Relaxed structures: Rh2CoSe6

Films of Rh2CoSe6 were cut with (100) or (110) faces. Each has the bulk's composition, and bare surfaces. Indices refer to the conventional cell of the ordered crystal (C2/m). The in-plane lattice was held at the bulk's, and all atoms relaxed.

Rh2CoSe6 (C2/m), relaxed in r2SCAN:
{"group": "C2/m", "cell": {"a": 18.445, "b": 3.666, "c": 4.921, "beta": 90.13}, "sites": [["Co", "2a", 0, 0, 0], ["Rh", "4i", 0.158, 0.5, 0.5163], ["Se", "4i", 0.0399, 0.5, 0.2848], ["Se", "4i", 0.1182, 0, 0.81], ["Se", "4i", 0.2174, 0, 0.2576]]}

The (100) surface of Rh2CoSe6 (C2/m), 9.1 Å film, relaxed in r2SCAN:
9
Lattice="3.6661 0 0 0 4.9209 0 0 0 20.9736" pbc="T T F"
Se 1.833 1.154 6.655
Rh 0 2.451 7.63
Se 1.833 3.994 8.232
Se 0 1.399 9.782
Co 1.833 0.005 10.487
Se 0 3.532 11.192
Se 1.833 0.937 12.742
Rh 0 2.48 13.344
Se 1.833 3.777 14.319

The (100) surface of Rh2CoSe6 (C2/m), 9.1 Å film, relaxed in PBEsol:
9
Lattice="3.6503 0 0 0 4.821 0 0 0 20.9736" pbc="T T F"
Se 1.825 1.144 6.686
Rh 0 2.418 7.66
Se 1.825 3.917 8.264
Se 0 1.35 9.785
Co 1.825 0.005 10.487
Se 0 3.481 11.188
Se 1.825 0.914 12.71
Rh 0 2.414 13.313
Se 1.825 3.688 14.288

The (110) surface of Rh2CoSe6 (C2/m), 14.3 Å film, relaxed in r2SCAN:
36
Lattice="4.9209 -0.0042 0 -0.0133 9.4028 0 0 0 27.0326" pbc="T T F"
Se 3.531 9.045 6.646
Se 1.383 4.761 7.212
Rh 2.267 7.086 7.157
Se 4.028 2.797 7.611
Co 4.817 0.689 8.333
Se 0.838 8.032 8.704
Se 3.598 6.187 8.899
Rh 2.568 3.943 9.25
Se 1.38 1.832 9.75
Se 3.476 0.37 10.148
Rh 2.355 7.612 10.541
Se 1.243 5.33 10.887
Se 3.961 3.572 11.246
Co 4.909 1.458 11.73
Se 0.919 8.72 12.184
Se 3.652 6.902 12.539
Rh 2.527 4.652 12.91
Se 1.395 2.524 13.36
Se 3.523 1.078 13.673
Rh 2.377 8.354 14.122
Se 1.253 6.103 14.494
Se 3.986 4.286 14.849
Co 0.008 2.145 15.303
Se 0.957 0.031 15.787
Se 3.661 7.676 16.146
Rh 2.55 5.394 16.492
Se 1.441 3.233 16.884
Se 3.538 1.771 17.283
Rh 2.337 9.063 17.783
Se 1.306 6.818 18.134
Se 4.066 4.974 18.328
Co 0.101 2.914 18.699
Se 0.89 0.806 19.422
Se 3.521 8.244 19.82
Rh 2.637 5.919 19.876
Se 1.373 3.961 20.387
